Relaxed structures: SrMgPt2Sn

One point defect at a time was put into SrMgPt2Sn: Pt vacancy; Mg-on-Pt antisite. The perfect cell has 25 atoms. Its lattice was held, and the atoms relaxed.

SrMgPt2Sn (I-4m2), relaxed in PBEsol:
{"group": "I-4m2", "cell": {"a": 4.332, "c": 11.638}, "sites": [["Mg", "2c", 0, 0.5, 0.25], ["Pt", "4e", 0, 0, 0.3874], ["Sn", "2d", 0, 0.5, 0.75], ["Sr", "2a", 0, 0, 0]]}

A neutral Pt vacancy in SrMgPt2Sn (I-4m2), 25-atom cell, relaxed in r2SCAN:
24
Lattice="-6.5421 -2.1807 -5.8406 2.1807 -6.5421 5.8406 -2.1807 6.5421 5.8406" pbc="T T T"
Mg -4.336 -2.178 -2.977
Sn -6.542 0 -2.933
Pt -6.482 -2.181 -1.348
Sr -4.347 -4.369 0.016
Sr -4.353 -0.005 0.014
Sr -0.014 0.007 0.016
Pt -2.162 -6.543 1.323
Pt -6.512 2.176 1.293
Pt -2.199 2.182 1.323
Pt -2.181 -2.181 1.481
Mg -2.181 -4.393 2.943
Sn -4.417 -2.173 2.92
Sn 0.056 -2.189 2.92
Mg -6.542 0 2.907
Mg -2.18 0.031 2.943
Sn -4.373 2.208 2.936
Pt -4.422 -4.361 4.492
Pt 0.015 -4.379 4.506
Pt -4.377 0.018 4.506
Sr -2.181 -2.181 5.811
Sr -2.189 2.185 5.855
Pt -0.03 0.005 7.133
Mg -0.026 -2.183 8.704
Sn -2.169 -0.027 8.777

A neutral Pt vacancy in SrMgPt2Sn (I-4m2), 25-atom cell, relaxed in PBEsol:
24
Lattice="-6.4983 -2.1661 -5.8189 2.1661 -6.4983 5.8189 -2.1661 6.4983 5.8189" pbc="T T T"
Mg -4.299 -2.165 -2.944
Sn -6.498 0 -2.917
Pt -6.448 -2.172 -1.332
Sr -4.327 -4.346 0.019
Sr -4.33 0.002 0.012
Sr -0.005 0.013 0.019
Pt -2.147 -6.5 1.313
Pt -6.468 2.164 1.286
Pt -2.185 2.168 1.313
Pt -2.166 -2.166 1.405
Mg -2.166 -4.35 2.921
Sn -4.374 -2.159 2.898
Sn 0.042 -2.173 2.898
Mg -6.498 0 2.898
Mg -2.166 0.017 2.921
Sn -4.342 2.192 2.936
Pt -4.382 -4.326 4.487
Pt 0.012 -4.341 4.501
Pt -4.344 0.009 4.501
Sr -2.166 -2.166 5.798
Sr -2.168 2.164 5.831
Pt -0.03 0.002 7.105
Mg -0.033 -2.167 8.693
Sn -2.156 -0.026 8.755

A neutral Mg-on-Pt antisite in SrMgPt2Sn (I-4m2), 25-atom cell, relaxed in r2SCAN:
25
Lattice="-6.5421 -2.1807 -5.8406 2.1807 -6.5421 5.8406 -2.1807 6.5421 5.8406" pbc="T T T"
Mg -4.406 -2.172 -3.032
Sn -6.542 0 -2.942
Pt -6.484 -2.182 -1.359
Mg -2.181 -2.181 -1.052
Sr -4.302 -8.643 0.023
Sr -4.421 -4.441 0.023
Sr -4.439 0.075 0.039
Pt -2.165 -6.532 1.298
Pt -6.536 -2.172 1.285
Pt -6.548 2.172 1.285
Pt -2.196 2.17 1.298
Pt -2.181 -2.181 1.475
Mg -2.193 -4.401 2.928
Sn -4.401 -2.162 2.924
Sn 0.04 -2.199 2.924
Mg -6.542 0 2.916
Mg -2.169 0.04 2.928
Sn -4.375 2.19 2.906
Pt -4.42 -4.36 4.481
Pt 0.004 -4.382 4.498
Pt -4.366 0.02 4.498
Sr -2.181 -2.181 5.786
Sr -2.103 2.106 5.879
Mg 0.044 -2.19 8.649
Sn -2.167 -0.009 8.746

A neutral Mg-on-Pt antisite in SrMgPt2Sn (I-4m2), 25-atom cell, relaxed in PBEsol:
25
Lattice="-6.4983 -2.1661 -5.8189 2.1661 -6.4983 5.8189 -2.1661 6.4983 5.8189" pbc="T T T"
Mg -4.366 -2.156 -3.025
Sn -6.498 0 -2.93
Pt -6.432 -2.168 -1.345
Mg -2.166 -2.166 -1.046
Sr -4.272 -8.583 0.028
Sr -4.392 -4.414 0.028
Sr -4.409 0.075 0.038
Pt -2.151 -6.481 1.284
Pt -6.492 -2.157 1.269
Pt -2.181 2.148 1.284
Pt -6.505 2.156 1.269
Pt -2.166 -2.166 1.469
Mg -2.181 -4.37 2.925
Sn 0.045 -2.185 2.916
Sn -4.377 -2.147 2.916
Mg -6.498 0 2.903
Mg -2.151 0.037 2.925
Sn -4.347 2.17 2.887
Pt 0.005 -4.355 4.491
Pt -4.399 -4.33 4.474
Pt -4.337 0.023 4.491
Sr -2.166 -2.166 5.763
Sr -2.089 2.091 5.857
Mg 0.034 -2.176 8.612
Sn -2.151 -0.003 8.706
